Computed properties of Y4O2I3Br (Cm)

This crystal was modelled from Y2OBr2 (C2/m) by replacing 75% of the Br by I in an ordered pattern.

Structure relaxed by r2SCAN+D3(BJ) in the program VASP. Also run on that structure: the hybrid HSE06+D3(BJ) (VASP). Relaxed separately: rev-vdW-DF2 (VASP).

Computing times, on virtual CPUs of a shared Intel Xeon server
Method | k-points | One run
r2SCAN+D3(BJ) (VASP) | 8×5×8 | 4.5 min on 16 CPUs
rev-vdW-DF2 (VASP) | 8×5×8 | 3.5 min on 16 CPUs
HSE06+D3(BJ) (VASP) | 5×3×5 | 51 min on 16 CPUs
One run is the wall time to compute the 10-atom cell from scratch, at fixed geometry with those k-points, plus any analysis of its bands, orbitals and charges, which differs between methods.

Spin-orbit coupling is left out of the properties listed below, though the crystal holds I. The formation energy's elemental references include the Br2 molecule and the I2 molecule. The density of states is a broadened average over interpolated bands, and can be 20% or more from the value at the Fermi level itself.

Band gap (eV): r2SCAN+D3(BJ) gives 0.02, HSE06+D3(BJ) gives 0.30, rev-vdW-DF2 gives 0.00
Formation energy (eV/atom): r2SCAN+D3(BJ) gives −2.439, rev-vdW-DF2 gives −2.301
Volume per atom (Å³): r2SCAN+D3(BJ) gives 28.30, rev-vdW-DF2 gives 28.03
Density of states within 0.4 eV of E_F (states/eV per atom): rev-vdW-DF2 gives 0.53

The crystal is monoclinic (Cm). Its primitive cell in JSON:
{"lattice_angstrom": [[0.0, 3.9719, 0.0], [-0.7205, 0.0, 6.7659], [10.5425, -1.9859, -0.0995]], "species": ["O", "O", "I", "I", "I", "Br", "Y", "Y", "Y", "Y"], "fractional": [[0.2116, 0.0736, 0.4232], [0.7914, 0.9278, 0.5827], [0.0854, 0.6911, 0.1708], [0.9172, 0.3115, 0.8343], [0.5792, 0.1919, 0.1583], [0.4103, 0.8028, 0.8207], [0.1817, 0.3773, 0.3635], [0.821, 0.6246, 0.6419], [0.3168, 0.0917, 0.6336], [0.6855, 0.9077, 0.371]]}